Computed properties of TbY2O4Cl (P4/mmm)

This crystal was derived from DyY2O4Cl (P4/mmm; itself made from DyBi2O4Cl by substitution) by replacing Dy by Sm, then replacing Sm by Tb.

Structure relaxed by PBE in the program VASP. Relaxed separately: the machine-learned potential SevenNet-0.

Computing times, on virtual CPUs of a shared server
Method | k-points | One run
PBE (VASP) | 10×10×5 | 4.2 min on 16 CPUs
SevenNet-0 | n/a | under 1 s on 1 CPU
One run is the wall time to compute the 8-atom cell from scratch, at fixed geometry with those k-points, plus any analysis of its bands, orbitals and charges, which differs between methods.

A machine-learned potential finds that this structure, once disturbed, distorts and gains at least 58 meV per atom. The density of states is a broadened average over interpolated bands, and can be 20% or more from the value at the Fermi level itself. PBE often misses the gap of magnetic compounds like this one. PBE: The 4f electrons are frozen in the core as in Lu3+, so there are no 4f levels or moments; without U the 4f levels lie too near the Fermi level. The spins were started parallel, and another order may lie lower.

data_TbY2O4Cl
_symmetry_space_group_name_H-M 'P4/mmm'
_symmetry_Int_Tables_number 123
_cell_length_a 3.919
_cell_length_b 3.919
_cell_length_c 8.977
_cell_angle_alpha 90
_cell_angle_beta 90
_cell_angle_gamma 90
loop_
_atom_site_label
_atom_site_fract_x
_atom_site_fract_y
_atom_site_fract_z
O1 0 0.5 0.156
Cl1 0 0 0.5
Y1 0.5 0.5 0.2582
Tb1 0 0 0

Formation energy (eV/atom): PBE gives −3.221, SevenNet-0 gives −3.277
Spin moment per atom (μB): PBE gives 0.76
Volume per atom (Å³): PBE gives 17.23, SevenNet-0 gives 17.25
Density of states at E_F (states/eV per atom): PBE gives 0.67

It has no band gap in PBE, and the states at the Fermi level are mainly Tb f.

At 0 K, SevenNet-0 finds it unstable against strain.